Relaxed structures: Ni2MnSn

In Ni2MnSn, a fraction x of the Mn atoms was replaced by Mg. Every composition used one cell of 16 atoms with 4 of these sites, and the atoms and the lattice relaxed.

Ni4MgMnSn2 (P4/mmm), spin-polarized, relaxed in PBE (VASP):
{"group": "P4/mmm", "cell": {"a": 4.319, "c": 6.138}, "sites": [["Mg", "1b", 0, 0, 0.5], ["Mn", "1c", 0.5, 0.5, 0], ["Ni", "4i", 0, 0.5, 0.2393], ["Sn", "1a", 0, 0, 0], ["Sn", "1d", 0.5, 0.5, 0.5]]}
